Crystal record: KCr4V3O12 (R-3)

The starting structure is that of NaV4Mn3O12 (R-3), with V replaced by Cr, Mn replaced by V, and Na replaced by K.

VASP relaxed the atoms and the lattice in PBE+U, with PBE PAW potentials (O, K_sv, V_pv, Cr_pv), a 520 eV cutoff, Gaussian smearing of 0.05 eV, U = 3.25 eV on V d, U = 3.7 eV on Cr d and 5×5×5 k-points along the computed cell's own vectors. r2SCAN was run once at that geometry, with no U, from the same starting spins. Its potential for Cr has the 3p shell in the core. The spins are collinear and spin–orbit coupling is left out, so no moment has an orbital part. An atom's moment is the part within a sphere round it, so the atoms' moments needn't add up to the cell's. In a test, such moments on V to Ni lay typically 0.2 to 0.4 μB from measured ordered moments. In a test, a search of spin orders like the one below ended with antiparallel spins for three in four known antiferromagnets, and with parallel ones for seven in eight ferromagnets.

Computing times, on virtual CPUs of a shared Intel Xeon server
Method | k-points | Work | Runs | Total CPU time
PBE+U (VASP) | 5×5×5 | 1 cell of 20 atoms, relaxed | 5 | 4.8 h
r2SCAN (VASP) | 5×5×5 | 1 cell of 20 atoms, fixed geometry | 1 | 48 min
A total includes any relaxation, mostly from another method's geometry, and further runs for band edges, spin states, other properties or references, whose cells and meshes can differ.

A machine-learned potential finds that the relaxed structure, once disturbed, distorts and gains about 51 meV per atom or more. In a metal, r2SCAN tends to overstate moments. The PBE+U formation energy is against the pure elements, each relaxed by the same method but with no U on V or Cr. It includes the fitted corrections of Wang et al. (2021) that the Materials Project uses: −0.687 eV for each O, −1.700 eV for each V and −1.999 eV for each Cr. In a test on known compounds, such values lay typically 0.05 eV per atom from measured enthalpies, and over 0.18 in one case of ten. It doesn't show whether the crystal is stable against other compounds.

Net spin moment of the 20-atom cell: PBE+U gives 16.00 μB, r2SCAN gives 16.00 μB
Formation energy: PBE+U gives −2.233 eV/atom
Volume: PBE+U gives 10.57 Å³ per atom

In PBE+U the state given has parallel spins, and no gap or one of under 0.1 eV. Its spins started with sizes of 3 μB on V and 4 μB on Cr. The crystal was first relaxed from a start with parallel spins, and two other patterns of signs were then tried at that geometry. The first state is the one given. The nearest other had antiparallel spins that don't cancel, with a net moment of 0.95 μB for this cell, and lay 20 meV per atom of Cr or V above it. An order that wasn't tried may lie lower. The relaxation kept the symmetry of the atoms and their starting spins. Any distortions of under 0.02 Å were then averaged out.

The crystal is trigonal (R-3). Its 20-atom cell in extended XYZ format, in Å:
20
Lattice="5.4685 3.1572 2.0399 -5.4685 3.1572 2.0399 0 -6.3145 2.0399" pbc="T T T"
O -1.211 1.541 2.285
O 0.924 -3.945 2.667
O -0.924 3.945 3.453
O 1.211 -1.541 3.834
O -0.729 -1.819 2.285
O 2.955 2.773 2.667
O -2.955 -2.773 3.453
O 0.729 1.819 3.834
O 1.94 0.278 2.285
O -3.879 1.173 2.667
O 3.879 -1.173 3.453
O -1.94 -0.278 3.834
K 0 0 0
V 0 3.157 2.04
V -2.734 -1.579 2.04
V 2.734 -1.579 2.04
Cr 0 0 3.06
Cr -2.734 1.579 1.02
Cr 2.734 1.579 1.02
Cr 0 -3.157 1.02

Spin moments in μB, in the same order of atoms:
PBE+U: −0.07 −0.08 −0.08 −0.07 −0.07 −0.08 −0.08 −0.07 −0.07 −0.08 −0.08 −0.07 0.00 1.45 1.45 1.45 3.11 2.95 2.95 2.95
r2SCAN: −0.04 −0.06 −0.06 −0.04 −0.04 −0.06 −0.06 −0.04 −0.04 −0.06 −0.06 −0.04 0.00 1.45 1.45 1.45 3.09 2.86 2.86 2.86